Relaxed structures: InGaPAs

In InGaPAs, every In atom was replaced by Sc or Tl. Each began in the structure of InGaPAs, and the atoms and the lattice relaxed within its symmetry.

InGaPAs (R3m), relaxed in PBEsol (VASP):
{"group": "R3m", "cell": {"a": 4.081, "c": 19.996}, "sites": [["As", "3a", 0, 0, 0.8704], ["Ga", "3a", 0, 0, 0.4976], ["In", "3a", 0, 0, 0.002], ["P", "3a", 0, 0, 0.38]]}

InGaPAs (R3m), relaxed in LDA (GPAW):
{"group": "R3m", "cell": {"a": 4.048, "c": 19.839}, "sites": [["As", "3a", 0, 0, 0.1292], ["Ga", "3a", 0, 0, 0.5021], ["In", "3a", 0, 0, 0.9981], ["P", "3a", 0, 0, 0.6206]]}

ScGaPAs (R3m), relaxed in LDA (GPAW):
{"group": "R3m", "cell": {"a": 4.006, "c": 20.361}, "sites": [["As", "3a", 0, 0, 0.1283], ["Ga", "3a", 0, 0, 0.5032], ["P", "3a", 0, 0, 0.6198], ["Sc", "3a", 0, 0, 0.9987]]}

TlGaPAs (R3m), relaxed in PBEsol (VASP):
{"group": "R3m", "cell": {"a": 4.127, "c": 20.211}, "sites": [["As", "3a", 0, 0, 0.1311], ["Ga", "3a", 0, 0, 0.5022], ["P", "3a", 0, 0, 0.6183], ["Tl", "3a", 0, 0, 0.9984]]}

TlGaPAs (R3m), relaxed in LDA (GPAW):
{"group": "R3m", "cell": {"a": 4.092, "c": 20.039}, "sites": [["As", "3a", 0, 0, 0.8694], ["Ga", "3a", 0, 0, 0.4981], ["P", "3a", 0, 0, 0.381], ["Tl", "3a", 0, 0, 0.0015]]}

ScGaPAs (R3m), held on the lattice of InGaPAs, relaxed in PBEsol (VASP):
{"group": "R3m", "cell": {"a": 4.081, "c": 19.996}, "sites": [["As", "3a", 0, 0, 0.8708], ["Ga", "3a", 0, 0, 0.4971], ["P", "3a", 0, 0, 0.3792], ["Sc", "3a", 0, 0, 0.0028]]}

ScGaPAs (R3m), held on the lattice of InGaPAs, relaxed in LDA (GPAW):
{"group": "R3m", "cell": {"a": 4.048, "c": 19.839}, "sites": [["As", "3a", 0, 0, 0.8713], ["Ga", "3a", 0, 0, 0.4974], ["P", "3a", 0, 0, 0.3785], ["Sc", "3a", 0, 0, 0.0028]]}
